Relaxed structures: ZrHf3O8

Shear strain was applied to ZrHf3O8 between [001] and [100]. The strain is the decrease of the right angle between them, in hundredths of a radian. Indices refer to the conventional cell of the ordered crystal (Cmmm). On the tetragonal axes of the simpler crystal in which Hf and Zr aren't told apart, [001] is of the type <001> and [100] is of the type <110>. Only the atoms relaxed in the strained cells.

ZrHf3O8 (Cmmm), relaxed in PBE (Quantum ESPRESSO):
{"group": "Cmmm", "cell": {"a": 6.888, "b": 6.895, "c": 6.479}, "sites": [["Hf", "2b", 0, 0.5, 0], ["Hf", "4k", 0, 0, 0.2493], ["O", "4i", 0, 0.1947, 0], ["O", "4j", 0, 0.193, 0.5], ["O", "8o", 0.1953, 0.5, 0.2478], ["Zr", "2c", 0, 0.5, 0.5]]}

ZrHf3O8 (Cmmm), +1.8% shear strain between [001] and [100], relaxed in PBE (Quantum ESPRESSO):
{"group": "C2/m", "cell": {"a": 6.889, "b": 6.895, "c": 6.479, "beta": 91.03}, "sites": [["Hf", "2b", 0, 0.5, 0], ["Hf", "4i", 0, 0, 0.7507], ["O", "4g", 0, 0.1947, 0], ["O", "4h", 0, 0.193, 0.5], ["O", "4i", 0.1952, 0.5, 0.7543], ["O", "4i", 0.1954, 0.5, 0.25], ["Zr", "2d", 0, 0.5, 0.5]]}

ZrHf3O8 (Cmmm), +3.6% shear strain between [001] and [100], relaxed in PBE (Quantum ESPRESSO):
{"group": "C2/m", "cell": {"a": 6.889, "b": 6.895, "c": 6.48, "beta": 92.06}, "sites": [["Hf", "2b", 0, 0.5, 0], ["Hf", "4i", 0.0001, 0, 0.7507], ["O", "4g", 0, 0.1948, 0], ["O", "4h", 0, 0.193, 0.5], ["O", "4i", 0.1953, 0.5, 0.7566], ["O", "4i", 0.1955, 0.5, 0.2522], ["Zr", "2d", 0, 0.5, 0.5]]}

ZrHf3O8 (Cmmm), +5.4% shear strain between [001] and [100], relaxed in PBE (Quantum ESPRESSO):
{"group": "C2/m", "cell": {"a": 6.891, "b": 6.895, "c": 6.481, "beta": 93.09}, "sites": [["Hf", "2b", 0, 0.5, 0], ["Hf", "4i", 0.0001, 0, 0.7507], ["O", "4g", 0, 0.1948, 0], ["O", "4h", 0, 0.1931, 0.5], ["O", "4i", 0.1953, 0.5, 0.7588], ["O", "4i", 0.1957, 0.5, 0.2544], ["Zr", "2d", 0, 0.5, 0.5]]}
